Relaxed structures: Ca3SnF2

One point defect at a time was put into Ca3SnF2: F vacancy; Sn vacancy. The perfect cell has 24 atoms. Its lattice was held, and the atoms relaxed.

Ca3SnF2 (Cmcm), relaxed in r2SCAN+D3(BJ):
{"group": "Cmcm", "cell": {"a": 8.92, "b": 11.522, "c": 5.243}, "sites": [["Ca", "4c", 0, 0.1123, 0.25], ["Ca", "8g", 0.2005, 0.3869, 0.25], ["F", "8e", 0.1527, 0, 0], ["Sn", "4c", 0, 0.3051, 0.75]]}

A neutral F vacancy in Ca3SnF2 (Cmcm), 24-atom cell, spin-polarized, relaxed in r2SCAN:
23
Lattice="-8.9758 0 0 4.4879 -5.8066 5.2632 4.4879 5.8066 5.2632" pbc="T T T"
F -7.61 -0.002 0.015
Ca -0.001 -1.295 1.316
Ca -6.279 1.297 1.31
Ca -2.678 1.313 1.312
F -1.368 0 2.632
Sn -0.004 -3.515 3.945
Ca -0.001 1.295 3.948
Sn -4.497 2.258 3.947
Ca -2.678 -1.313 3.952
Ca 2.696 -1.297 3.953
F 1.366 0.002 5.248
F -1.377 0.002 5.269
Sn 4.484 -2.292 6.581
Ca -0.002 -1.295 6.572
Ca -2.671 1.335 6.585
Ca 2.678 1.321 6.577
Sn -0.009 3.549 6.58
F -1.372 0 7.895
F 1.37 0 7.895
Ca 2.678 -1.321 9.213
Ca 6.305 -1.335 9.205
Ca -0.002 1.295 9.217
F 7.599 -0.002 10.52

A neutral F vacancy in Ca3SnF2 (Cmcm), 24-atom cell, spin-polarized, relaxed in PBEsol:
23
Lattice="-8.9056 0 0 4.4528 -5.7381 5.2439 4.4528 5.7381 5.2439" pbc="T T T"
F -7.55 -0.003 0.027
Ca -0.006 -1.294 1.311
Ca -6.227 1.285 1.31
Ca -2.663 1.294 1.306
F -1.352 0 2.622
Sn -0.006 -3.491 3.932
Ca -2.663 -1.294 3.938
Ca 2.679 -1.285 3.934
Ca -0.006 1.294 3.932
Sn -4.462 2.211 3.93
F 1.356 0.003 5.217
F -1.368 0.003 5.251
Ca 0.001 -1.287 6.546
Ca 2.663 1.302 6.549
Sn 4.446 -2.248 6.556
Ca -2.652 1.323 6.562
Sn -0.009 3.527 6.558
F -1.361 0 7.866
F 1.361 0 7.866
Ca 2.663 -1.302 9.183
Ca 6.254 -1.323 9.169
Ca 0.001 1.287 9.186
F 7.538 -0.003 10.481

A neutral F vacancy in Ca3SnF2 (Cmcm), 24-atom cell, spin-polarized, relaxed in r2SCAN+D3(BJ):
23
Lattice="-8.9204 0 0 4.4602 -5.761 5.2426 4.4602 5.761 5.2426" pbc="T T T"
F -7.564 -0.002 0.015
Ca 0.004 -1.293 1.314
Ca -6.237 1.281 1.309
Ca -2.668 1.299 1.307
F -1.355 0 2.621
Sn -0.005 -3.498 3.931
Ca -2.668 -1.299 3.936
Ca 2.684 -1.281 3.933
Ca 0.004 1.293 3.929
Sn -4.472 2.229 3.931
F -1.366 0.003 5.248
F 1.356 0.002 5.228
Ca -0.003 -1.296 6.546
Sn 4.456 -2.263 6.554
Ca -2.661 1.322 6.559
Ca 2.667 1.308 6.552
Sn -0.012 3.532 6.554
F -1.363 0 7.864
F 1.359 0 7.864
Ca 2.667 -1.308 9.176
Ca 6.259 -1.322 9.169
Ca -0.003 1.296 9.181
F 7.554 -0.003 10.48

A neutral Sn vacancy in Ca3SnF2 (Cmcm), 24-atom cell, spin-polarized, relaxed in r2SCAN:
{"group": "Imm2", "cell": {"a": 8.976, "b": 10.526, "c": 11.613}, "sites": [["Ca", "2a", 0, 0, 0.8834], ["Ca", "2b", 0, 0.5, 0.8889], ["Ca", "4c", 0.1937, 0, 0.6083], ["Ca", "4c", 0.21, 0.5, 0.6225], ["Ca", "4d", 0, 0.2454, 0.1104], ["Ca", "8e", 0.2055, 0.2509, 0.3844], ["F", "8e", 0.151, 0.375, 0.0026], ["F", "8e", 0.1535, 0.1232, 0.9993], ["Sn", "2a", 0, 0, 0.3095], ["Sn", "4d", 0, 0.2543, 0.6924]]}

A neutral Sn vacancy in Ca3SnF2 (Cmcm), 24-atom cell, spin-polarized, relaxed in PBEsol:
{"group": "Imm2", "cell": {"a": 8.906, "b": 10.488, "c": 11.476}, "sites": [["Ca", "2a", 0, 0, 0.1168], ["Ca", "2b", 0, 0.5, 0.1113], ["Ca", "4c", 0.1931, 0, 0.392], ["Ca", "4c", 0.2091, 0.5, 0.3766], ["Ca", "4d", 0, 0.2447, 0.8896], ["Ca", "8e", 0.2045, 0.2497, 0.6152], ["F", "8e", 0.1511, 0.3749, 0.9972], ["F", "8e", 0.1547, 0.1229, 0.0012], ["Sn", "2a", 0, 0, 0.6901], ["Sn", "4d", 0, 0.2523, 0.3082]]}

A neutral Sn vacancy in Ca3SnF2 (Cmcm), 24-atom cell, spin-polarized, relaxed in r2SCAN+D3(BJ):
{"group": "Imm2", "cell": {"a": 8.92, "b": 10.485, "c": 11.522}, "sites": [["Ca", "2a", 0, 0, 0.1119], ["Ca", "2b", 0, 0.5, 0.1174], ["Ca", "4c", 0.1933, 0.5, 0.392], ["Ca", "4c", 0.2096, 0, 0.3774], ["Ca", "4d", 0, 0.2543, 0.8886], ["Ca", "8e", 0.2042, 0.2485, 0.6152], ["F", "8e", 0.151, 0.1251, 0.9976], ["F", "8e", 0.1533, 0.3769, 0.0006], ["Sn", "2b", 0, 0.5, 0.6895], ["Sn", "4d", 0, 0.2457, 0.3086]]}
